Computed properties of CuRuRhNi (F-43m)

This crystal was built from TiRuCoNi (F-43m; itself made from TiRu2Al by substitution) by replacing Ti by Cu, then replacing Co by Rh.

PBEsol: plane-wave DFT (VASP), gave the structure
PET-OMat-S: machine-learned potential, relaxed for itself
r2SCAN: meta-GGA DFT (VASP), at the PBEsol geometry

Computing times, on virtual CPUs of a shared server
Method | k-points | One run
PBEsol (VASP) | 12×12×12 | 58 s on 1 CPU
r2SCAN (VASP) | 12×12×12 | 4.6 min on 1 CPU
PET-OMat-S | n/a | under 1 s on 1 CPU
One run is the wall time to compute the 4-atom cell from scratch, at fixed geometry with those k-points, plus any analysis of its bands, orbitals and charges, which differs between methods.

A machine-learned potential finds that this structure, once disturbed, distorts and gains at least 194 meV per atom. The density of states is a broadened average over interpolated bands, and can be 20% or more from the value at the Fermi level itself. The properties listed below are for a state with no moment on Ni. The Fermi velocity is from interpolated bands, which at times puts it 10 to 20% too low.

{"space_group": "F-43m (No. 216)", "abc_angstrom": [5.84, 5.84, 5.84], "angles": [90, 90, 90], "sites": [["Cu", "4b", 0, 0, 0.5], ["Rh", "4a", 0, 0, 0], ["Ni", "4d", 0.25, 0.25, 0.75], ["Ru", "4c", 0.25, 0.25, 0.25]]}

At 0 K, PET-OMat-S finds it unstable against strain. In PBEsol it is unstable against its elements.

Method | Formation energy (eV/atom) | Volume per atom (Å³) | Density of states at E_F (states/eV per atom) | Mean Fermi velocity (10⁵ m/s)
PBEsol | 0.312 | 12.45 | 1.09 | 1.8
PET-OMat-S | 0.305 | 12.92 | n/a | n/a
r2SCAN | n/a | n/a | 0.97 | 1.9

It has no band gap in PBEsol, and the states at the Fermi level are mainly Ru d, Ni d and Rh d.